Relaxed structures: LaLuO3

Biaxial strain was applied to LaLuO3 in the (001) plane. Positive strain is tensile. Indices refer to the conventional cell of the ordered crystal (P21/m). The atoms and the rest of the lattice relaxed, so that the only stress is the imposed one.

LaLuO3 (P21/m), unstable to distortion according to a learned potential, relaxed in PBEsol (VASP):
{"group": "P2_1/m", "cell": {"a": 5.749, "b": 3.709, "c": 6.56, "beta": 90.85}, "sites": [["La", "2e", 0.2403, 0.25, 0.8953], ["Lu", "2e", 0.2522, 0.75, 0.4261], ["O", "2e", 0.0205, 0.75, 0.7096], ["O", "2e", 0.333, 0.75, 0.1011], ["O", "2e", 0.3635, 0.25, 0.5656]]}

LaLuO3 (P21/m), -1% biaxial strain in the (001) plane, relaxed in PBEsol (VASP):
{"group": "P2_1/m", "cell": {"a": 5.691, "b": 3.672, "c": 6.645, "beta": 91.38}, "sites": [["La", "2e", 0.2398, 0.25, 0.8915], ["Lu", "2e", 0.2505, 0.75, 0.4244], ["O", "2e", 0.0189, 0.75, 0.7052], ["O", "2e", 0.329, 0.75, 0.1011], ["O", "2e", 0.3641, 0.25, 0.5684]]}

LaLuO3 (P21/m), +1% biaxial strain in the (001) plane, relaxed in PBEsol (VASP):
{"group": "P2_1/m", "cell": {"a": 5.807, "b": 3.747, "c": 6.479, "beta": 90.25}, "sites": [["La", "2e", 0.2409, 0.25, 0.8994], ["Lu", "2e", 0.2542, 0.75, 0.4282], ["O", "2e", 0.0222, 0.75, 0.7143], ["O", "2e", 0.3369, 0.75, 0.1012], ["O", "2e", 0.363, 0.25, 0.5627]]}

LaLuO3 (P21/m), +2% biaxial strain in the (001) plane, relaxed in PBEsol (VASP):
{"group": "P2_1/m", "cell": {"a": 5.865, "b": 3.784, "c": 6.401, "beta": 90.45}, "sites": [["La", "2e", 0.2416, 0.75, 0.0957], ["Lu", "2e", 0.2564, 0.25, 0.5692], ["O", "2e", 0.0242, 0.25, 0.2803], ["O", "2e", 0.3407, 0.25, 0.8986], ["O", "2e", 0.3624, 0.75, 0.4401]]}

LaLuO3 (P21/m), +2% biaxial strain in the (001) plane, other dimensions held, relaxed in PBEsol (VASP):
{"group": "P2_1/m", "cell": {"a": 5.864, "b": 3.784, "c": 6.56, "beta": 90.86}, "sites": [["La", "2e", 0.2437, 0.25, 0.8957], ["Lu", "2e", 0.2565, 0.75, 0.4287], ["O", "2e", 0.0309, 0.75, 0.713], ["O", "2e", 0.3356, 0.75, 0.1023], ["O", "2e", 0.3637, 0.25, 0.5607]]}
